Ti2TaNbSi2Ge2 (Pmm2)

Ti2TaNbSi2Ge2 was built from TiNbSiGe (Pm; itself made from TiSi by substitution) by replacing 50% of the Nb by Ta in an ordered pattern.

Method
GPAW relaxed the cell in PBE, with GPAW's PBE PAW data sets, plane waves to 550 eV, Gaussian smearing of 0.1 eV. A copy was also relaxed with the machine-learned potential PET-OMat-S.

Computing times, on virtual CPUs of a shared server
Method | k-points | One run
PBE (GPAW) | 8×11×5 | 3.4 min on 4 CPUs
PET-OMat-S | n/a | under 1 s on 1 CPU
One run is the wall time to compute the 8-atom cell from scratch, at fixed geometry with those k-points, plus any analysis of its bands, orbitals and charges, which differs between methods.

The density of states is a broadened average over interpolated bands, and can be 20% or more from the value at the Fermi level itself.

Structure
Orthorhombic, Pmm2 (No. 25), with a = 3.620 Å, b = 4.651 Å, c = 7.578 Å
Si 1a (0, 0, 0.745), 1d (1/2, 1/2, 0.755)
Ti 1c (1/2, 0, 0.509), 1b (0, 1/2, 0.991)
Ge 1a (0, 0, 0.255), 1d (1/2, 1/2, 0.245)
Ta 1b (0, 1/2, 0.509)
Nb 1c (1/2, 0, 0.991)

Properties
Property | Method and value
Formation energy (eV/atom) | PBE gives −0.382, PET-OMat-S gives −0.372
Volume per atom (Å³) | PBE gives 15.95, PET-OMat-S gives 16.01
Density of states within 0.4 eV of E_F (states/eV per atom) | PBE gives 0.51

It has no band gap in PBE.

Stability
At 0 K, PET-OMat-S finds a vibration that is very soft or unstable.